Relaxed structures: BaCaCuAl

One point defect at a time was put into BaCaCuAl: Al vacancy; Cu vacancy; Ca-on-Ba antisite. The perfect cell has 28 atoms. Its lattice was held, and the atoms relaxed.

BaCaCuAl (R3m), relaxed in r2SCAN:
{"group": "R3m", "cell": {"a": 4.368, "c": 24.409}, "sites": [["Al", "3a", 0, 0, 0.2348], ["Ba", "3a", 0, 0, 0.9984], ["Ca", "3a", 0, 0, 0.8231], ["Cu", "3a", 0, 0, 0.5654]]}

BaCaCuAl (R3m), relaxed in PBEsol:
{"group": "R3m", "cell": {"a": 4.321, "c": 23.593}, "sites": [["Al", "3a", 0, 0, 0.7651], ["Ba", "3a", 0, 0, 0.0002], ["Ca", "3a", 0, 0, 0.1784], ["Cu", "3a", 0, 0, 0.4347]]}

BaCaCuAl (R3m), relaxed in r2SCAN+rVV10:
{"group": "R3m", "cell": {"a": 4.351, "c": 24.094}, "sites": [["Al", "3a", 0, 0, 0.7653], ["Ba", "3a", 0, 0, 0.0006], ["Ca", "3a", 0, 0, 0.1777], ["Cu", "3a", 0, 0, 0.4347]]}

A neutral Al vacancy in BaCaCuAl (R3m), 28-atom cell, relaxed in r2SCAN:
{"group": "R3", "cell": {"a": 11.556, "c": 24.409}, "sites": [["Al", "9b", 0.0439, 0.8106, 0.8586], ["Al", "9b", 0.1462, 0.4339, 0.1961], ["Ba", "3a", 0, 0, 0.4312], ["Ba", "9b", 0.0481, 0.8146, 0.1032], ["Ba", "9b", 0.1422, 0.4249, 0.428], ["Ca", "3a", 0, 0, 0.6077], ["Ca", "9b", 0.0416, 0.8152, 0.2668], ["Ca", "9b", 0.1472, 0.4324, 0.6062], ["Cu", "3a", 0, 0, 0.8619], ["Cu", "9b", 0.0476, 0.8087, 0.531], ["Cu", "9b", 0.1271, 0.4098, 0.8615]]}

A neutral Al vacancy in BaCaCuAl (R3m), 28-atom cell, relaxed in PBEsol:
{"group": "R3", "cell": {"a": 11.432, "c": 23.593}, "sites": [["Al", "9b", 0.0464, 0.2335, 0.1847], ["Al", "9b", 0.1438, 0.711, 0.5224], ["Ba", "3a", 0, 0, 0.284], ["Ba", "9b", 0.0509, 0.2428, 0.9539], ["Ba", "9b", 0.1476, 0.7146, 0.2795], ["Ca", "3a", 0, 0, 0.1048], ["Ca", "9b", 0.047, 0.2346, 0.7736], ["Ca", "9b", 0.1499, 0.708, 0.1129], ["Cu", "3a", 0, 0, 0.8524], ["Cu", "9b", 0.0496, 0.2522, 0.5202], ["Cu", "9b", 0.1422, 0.7147, 0.8495]]}

A neutral Al vacancy in BaCaCuAl (R3m), 28-atom cell, relaxed in r2SCAN+rVV10:
{"group": "R3", "cell": {"a": 11.51, "c": 24.094}, "sites": [["Al", "9b", 0.0456, 0.2329, 0.0415], ["Al", "9b", 0.1438, 0.7104, 0.3799], ["Ba", "3a", 0, 0, 0.1407], ["Ba", "9b", 0.0511, 0.2429, 0.8113], ["Ba", "9b", 0.1489, 0.7151, 0.1359], ["Ca", "3a", 0, 0, 0.9625], ["Ca", "9b", 0.0475, 0.2334, 0.6311], ["Ca", "9b", 0.149, 0.7075, 0.9704], ["Cu", "3a", 0, 0, 0.7101], ["Cu", "9b", 0.0505, 0.2559, 0.3768], ["Cu", "9b", 0.1419, 0.7141, 0.7067]]}

A neutral Cu vacancy in BaCaCuAl (R3m), 28-atom cell, relaxed in r2SCAN:
{"group": "R3", "cell": {"a": 11.556, "c": 24.409}, "sites": [["Al", "3a", 0, 0, 0.4772], ["Al", "9b", 0.047, 0.794, 0.1455], ["Al", "9b", 0.1441, 0.4259, 0.4802], ["Ba", "3a", 0, 0, 0.7188], ["Ba", "9b", 0.0518, 0.813, 0.3796], ["Ba", "9b", 0.1402, 0.4297, 0.7189], ["Ca", "3a", 0, 0, 0.892], ["Ca", "9b", 0.0513, 0.8182, 0.559], ["Ca", "9b", 0.1418, 0.4305, 0.8888], ["Cu", "9b", 0.0487, 0.8138, 0.8171], ["Cu", "9b", 0.1447, 0.4289, 0.148]]}

A neutral Cu vacancy in BaCaCuAl (R3m), 28-atom cell, relaxed in PBEsol:
{"group": "R3", "cell": {"a": 11.432, "c": 23.593}, "sites": [["Al", "3a", 0, 0, 0.3789], ["Al", "9b", 0.0517, 0.24, 0.0439], ["Al", "9b", 0.1348, 0.713, 0.3783], ["Ba", "3a", 0, 0, 0.141], ["Ba", "9b", 0.0448, 0.2387, 0.8077], ["Ba", "9b", 0.1439, 0.7152, 0.1444], ["Ca", "3a", 0, 0, 0.964], ["Ca", "9b", 0.0453, 0.238, 0.6325], ["Ca", "9b", 0.1467, 0.7149, 0.9638], ["Cu", "9b", 0.0488, 0.2386, 0.3755], ["Cu", "9b", 0.1462, 0.7167, 0.7071]]}

A neutral Cu vacancy in BaCaCuAl (R3m), 28-atom cell, relaxed in r2SCAN+rVV10:
{"group": "R3", "cell": {"a": 11.51, "c": 24.094}, "sites": [["Al", "3a", 0, 0, 0.8081], ["Al", "9b", 0.0513, 0.2406, 0.472], ["Al", "9b", 0.1286, 0.7135, 0.8069], ["Ba", "3a", 0, 0, 0.5681], ["Ba", "9b", 0.0436, 0.2369, 0.2348], ["Ba", "9b", 0.1459, 0.718, 0.5735], ["Ca", "3a", 0, 0, 0.3929], ["Ca", "9b", 0.0446, 0.2359, 0.0627], ["Ca", "9b", 0.1505, 0.7174, 0.3926], ["Cu", "9b", 0.049, 0.2379, 0.8042], ["Cu", "9b", 0.147, 0.7155, 0.1352]]}

A neutral Ca-on-Ba antisite in BaCaCuAl (R3m), 28-atom cell, relaxed in r2SCAN:
{"group": "R3", "cell": {"a": 11.556, "c": 24.409}, "sites": [["Al", "3a", 0, 0, 0.7602], ["Al", "9b", 0.0496, 0.8088, 0.4321], ["Al", "9b", 0.1447, 0.429, 0.7657], ["Ba", "9b", 0.052, 0.8084, 0.6664], ["Ba", "9b", 0.1431, 0.4237, 0.0019], ["Ca", "3a", 0, 0, 0.0186], ["Ca", "3a", 0, 0, 0.1779], ["Ca", "9b", 0.0462, 0.8159, 0.8435], ["Ca", "9b", 0.1445, 0.4279, 0.1759], ["Cu", "3a", 0, 0, 0.4336], ["Cu", "9b", 0.0476, 0.8109, 0.1006], ["Cu", "9b", 0.142, 0.429, 0.4331]]}

A neutral Ca-on-Ba antisite in BaCaCuAl (R3m), 28-atom cell, relaxed in PBEsol:
{"group": "R3", "cell": {"a": 11.432, "c": 23.593}, "sites": [["Al", "3a", 0, 0, 0.2404], ["Al", "9b", 0.0487, 0.2379, 0.9013], ["Al", "9b", 0.1421, 0.7158, 0.2342], ["Ba", "9b", 0.0521, 0.2417, 0.6661], ["Ba", "9b", 0.1412, 0.7182, 0.0015], ["Ca", "3a", 0, 0, 0.8212], ["Ca", "3a", 0, 0, 0.9848], ["Ca", "9b", 0.0494, 0.2388, 0.4889], ["Ca", "9b", 0.15, 0.7133, 0.8215], ["Cu", "3a", 0, 0, 0.5655], ["Cu", "9b", 0.0466, 0.2377, 0.2338], ["Cu", "9b", 0.1439, 0.7141, 0.566]]}

A neutral Ca-on-Ba antisite in BaCaCuAl (R3m), 28-atom cell, relaxed in r2SCAN+rVV10:
{"group": "R3", "cell": {"a": 11.51, "c": 24.094}, "sites": [["Al", "3a", 0, 0, 0.2402], ["Al", "9b", 0.0491, 0.2378, 0.901], ["Al", "9b", 0.1421, 0.7164, 0.2343], ["Ba", "9b", 0.0529, 0.2428, 0.6657], ["Ba", "9b", 0.1415, 0.7186, 0.0013], ["Ca", "3a", 0, 0, 0.8214], ["Ca", "3a", 0, 0, 0.983], ["Ca", "9b", 0.0501, 0.239, 0.4898], ["Ca", "9b", 0.1501, 0.7129, 0.8221], ["Cu", "3a", 0, 0, 0.566], ["Cu", "9b", 0.0464, 0.2376, 0.2336], ["Cu", "9b", 0.1441, 0.7142, 0.5659]]}
